Relaxed structures: TiTa2VC2

Superlattices of TiTa2VC2 and TiW2VC2 were built with (100) interfaces. Each has n planes of Ta and then n of W, and n was varied. Indices refer to the conventional cell of the ordered crystal (Pm). Each stands free: its atoms and lattice relaxed, so the two kinds of layer share one in-plane lattice. The two pure crystals are given unstrained, in the same structure.

TiTa2VC2 (Pm), relaxed in PBE (Quantum ESPRESSO):
{"group": "Pm", "cell": {"a": 4.855, "b": 3.084, "c": 5.205, "beta": 95.34}, "sites": [["C", "1a", 0.9929, 0, 0.9948], ["C", "1b", 0.9984, 0.5, 0.5042], ["Ta", "1a", 0.2632, 0, 0.6929], ["Ta", "1a", 0.7413, 0, 0.3096], ["Ti", "1b", 0.2421, 0.5, 0.1859], ["V", "1b", 0.762, 0.5, 0.8126]]}

TiTa2VC2 (Pm), relaxed in optB88-vdW (CP2K):
{"group": "Pm", "cell": {"a": 4.844, "b": 3.079, "c": 5.2, "beta": 95.46}, "sites": [["C", "1a", 0.993, 0, 0.9949], ["C", "1b", 0.9986, 0.5, 0.504], ["Ta", "1a", 0.2643, 0, 0.694], ["Ta", "1a", 0.7405, 0, 0.3086], ["Ti", "1b", 0.2436, 0.5, 0.1867], ["V", "1b", 0.76, 0.5, 0.8117]]}

TiTaWVC2 (Pm), 1 + 1 superlattice, relaxed in PBE (Quantum ESPRESSO):
{"group": "Pm", "cell": {"a": 4.779, "b": 3.03, "c": 5.211, "beta": 90.55}, "sites": [["C", "1a", 0.0075, 0, 0.0016], ["C", "1b", 0.0058, 0.5, 0.4985], ["Ta", "1a", 0.7406, 0, 0.3284], ["Ti", "1b", 0.7478, 0.5, 0.833], ["V", "1b", 0.245, 0.5, 0.1672], ["W", "1a", 0.2533, 0, 0.6713]]}

TiTaWVC2 (Pm), 1 + 1 superlattice, relaxed in optB88-vdW (CP2K):
{"group": "Pm", "cell": {"a": 4.766, "b": 3.03, "c": 5.201, "beta": 90.71}, "sites": [["C", "1a", 0.0073, 0, 0.0017], ["C", "1b", 0.0054, 0.5, 0.4985], ["Ta", "1a", 0.7398, 0, 0.3274], ["Ti", "1b", 0.7465, 0.5, 0.8324], ["V", "1b", 0.2466, 0.5, 0.1677], ["W", "1a", 0.2544, 0, 0.6723]]}

TiTaWVC2 (Pm), 2 + 2 superlattice, relaxed in r2SCAN (VASP):
{"group": "Pm", "cell": {"a": 5.207, "b": 3.027, "c": 9.508, "beta": 90.47}, "sites": [["C", "1a", 0.0037, 0, 0.0037], ["C", "1a", 0.0043, 0, 0.5034], ["C", "1b", 0.495, 0.5, 0.0007], ["C", "1b", 0.4965, 0.5, 0.501], ["Ta", "1a", 0.3277, 0, 0.8681], ["Ta", "1a", 0.6684, 0, 0.1303], ["Ti", "1b", 0.8336, 0.5, 0.8721], ["Ti", "1b", 0.8348, 0.5, 0.3758], ["V", "1b", 0.1662, 0.5, 0.1255], ["V", "1b", 0.1692, 0.5, 0.6209], ["W", "1a", 0.3287, 0, 0.3737], ["W", "1a", 0.672, 0, 0.6247]]}

TiTaWVC2 (Pm), 2 + 2 superlattice, relaxed in PBE (Quantum ESPRESSO):
{"group": "Pm", "cell": {"a": 5.221, "b": 3.034, "c": 9.536, "beta": 90.56}, "sites": [["C", "1a", 0.0037, 0, 0.5032], ["C", "1a", 0.0039, 0, 0.0036], ["C", "1b", 0.4955, 0.5, 0.0008], ["C", "1b", 0.4964, 0.5, 0.5009], ["Ta", "1a", 0.3278, 0, 0.8684], ["Ta", "1a", 0.6692, 0, 0.1303], ["Ti", "1b", 0.8336, 0.5, 0.873], ["Ti", "1b", 0.8341, 0.5, 0.3766], ["V", "1b", 0.167, 0.5, 0.1246], ["V", "1b", 0.169, 0.5, 0.6201], ["W", "1a", 0.328, 0, 0.3743], ["W", "1a", 0.6717, 0, 0.6244]]}

TiTaWVC2 (Pm), 2 + 2 superlattice, relaxed in optB88-vdW (CP2K):
{"group": "Pm", "cell": {"a": 5.211, "b": 3.034, "c": 9.51, "beta": 90.7}, "sites": [["C", "1a", 0.0037, 0, 0.5032], ["C", "1a", 0.0038, 0, 0.0035], ["C", "1b", 0.4957, 0.5, 0.0006], ["C", "1b", 0.4964, 0.5, 0.5008], ["Ta", "1a", 0.3269, 0, 0.8681], ["Ta", "1a", 0.6702, 0, 0.1304], ["Ti", "1b", 0.833, 0.5, 0.8722], ["Ti", "1b", 0.8336, 0.5, 0.3759], ["V", "1b", 0.1675, 0.5, 0.1257], ["V", "1b", 0.1692, 0.5, 0.6209], ["W", "1a", 0.3274, 0, 0.3734], ["W", "1a", 0.6725, 0, 0.625]]}

TiW2VC2 (Pm), relaxed in PBE (Quantum ESPRESSO):
{"group": "Pm", "cell": {"a": 4.676, "b": 3.016, "c": 5.198, "beta": 90.17}, "sites": [["C", "1a", 0.9932, 0, 0.0025], ["C", "1b", 0.9981, 0.5, 0.4966], ["Ti", "1b", 0.2566, 0.5, 0.8355], ["V", "1b", 0.75, 0.5, 0.1682], ["W", "1a", 0.2519, 0, 0.3295], ["W", "1a", 0.7501, 0, 0.6677]]}

TiW2VC2 (Pm), relaxed in optB88-vdW (CP2K):
{"group": "Pm", "cell": {"a": 4.663, "b": 3.014, "c": 5.192, "beta": 90.16}, "sites": [["C", "1a", 0.9933, 0, 0.0025], ["C", "1b", 0.9983, 0.5, 0.4966], ["Ti", "1b", 0.2583, 0.5, 0.8356], ["V", "1b", 0.7476, 0.5, 0.1681], ["W", "1a", 0.2535, 0, 0.3293], ["W", "1a", 0.749, 0, 0.6679]]}
